Relaxed structures: Ir2CoAl4

In Ir2CoAl4, every Ir atom was replaced by Ru or Rh. Each began in the structure of Ir2CoAl4, and the atoms and the lattice relaxed within its symmetry.

Ir2CoAl4 (R-3m), relaxed in rev-vdW-DF2 (VASP):
{"group": "R-3m", "cell": {"a": 4.175, "c": 20.073}, "sites": [["Al", "6c", 0, 0, 0.1283], ["Al", "6c", 0, 0, 0.3815], ["Co", "3a", 0, 0, 0], ["Ir", "6c", 0, 0, 0.254]]}

Ir2CoAl4 (R-3m), relaxed in optPBE-vdW (VASP):
{"group": "R-3m", "cell": {"a": 4.199, "c": 20.205}, "sites": [["Al", "6c", 0, 0, 0.1283], ["Al", "6c", 0, 0, 0.3814], ["Co", "3a", 0, 0, 0], ["Ir", "6c", 0, 0, 0.2538]]}

Ir2CoAl4 (R-3m), relaxed in HSE06 (our DFT code):
{"group": "R-3m", "cell": {"a": 4.157, "c": 19.908}, "sites": [["Al", "6c", 0, 0, 0.1285], ["Al", "6c", 0, 0, 0.3825], ["Co", "3a", 0, 0, 0], ["Ir", "6c", 0, 0, 0.2552]]}

Ru2CoAl4 (R-3m), relaxed in rev-vdW-DF2 (VASP):
{"group": "R-3m", "cell": {"a": 4.159, "c": 19.978}, "sites": [["Al", "6c", 0, 0, 0.1264], ["Al", "6c", 0, 0, 0.3779], ["Co", "3a", 0, 0, 0], ["Ru", "6c", 0, 0, 0.2516]]}

Ru2CoAl4 (R-3m), relaxed in optPBE-vdW (VASP):
{"group": "R-3m", "cell": {"a": 4.184, "c": 20.106}, "sites": [["Al", "6c", 0, 0, 0.1264], ["Al", "6c", 0, 0, 0.3779], ["Co", "3a", 0, 0, 0], ["Ru", "6c", 0, 0, 0.2515]]}

Ru2CoAl4 (R-3m), relaxed in r2SCAN+rVV10 (our DFT code):
{"group": "R-3m", "cell": {"a": 4.137, "c": 19.9}, "sites": [["Al", "6c", 0, 0, 0.1261], ["Al", "6c", 0, 0, 0.3773], ["Co", "3a", 0, 0, 0], ["Ru", "6c", 0, 0, 0.2515]]}

Rh2CoAl4 (R-3m), relaxed in PBEsol (our DFT code):
{"group": "R-3m", "cell": {"a": 4.133, "c": 19.9}, "sites": [["Al", "6c", 0, 0, 0.1276], ["Al", "6c", 0, 0, 0.38], ["Co", "3a", 0, 0, 0], ["Rh", "6c", 0, 0, 0.2539]]}

Rh2CoAl4 (R-3m), relaxed in rev-vdW-DF2 (VASP):
{"group": "R-3m", "cell": {"a": 4.151, "c": 20.014}, "sites": [["Al", "6c", 0, 0, 0.1276], ["Al", "6c", 0, 0, 0.3799], ["Co", "3a", 0, 0, 0], ["Rh", "6c", 0, 0, 0.2537]]}

Rh2CoAl4 (R-3m), relaxed in optPBE-vdW (VASP):
{"group": "R-3m", "cell": {"a": 4.176, "c": 20.146}, "sites": [["Al", "6c", 0, 0, 0.1276], ["Al", "6c", 0, 0, 0.3797], ["Co", "3a", 0, 0, 0], ["Rh", "6c", 0, 0, 0.2534]]}

Rh2CoAl4 (R-3m), relaxed in r2SCAN+rVV10 (our DFT code):
{"group": "R-3m", "cell": {"a": 4.133, "c": 19.892}, "sites": [["Al", "6c", 0, 0, 0.1275], ["Al", "6c", 0, 0, 0.38], ["Co", "3a", 0, 0, 0], ["Rh", "6c", 0, 0, 0.254]]}

Rh2CoAl4 (R-3m), relaxed in HSE06 (our DFT code):
{"group": "R-3m", "cell": {"a": 4.131, "c": 19.856}, "sites": [["Al", "6c", 0, 0, 0.1274], ["Al", "6c", 0, 0, 0.3802], ["Co", "3a", 0, 0, 0], ["Rh", "6c", 0, 0, 0.2544]]}
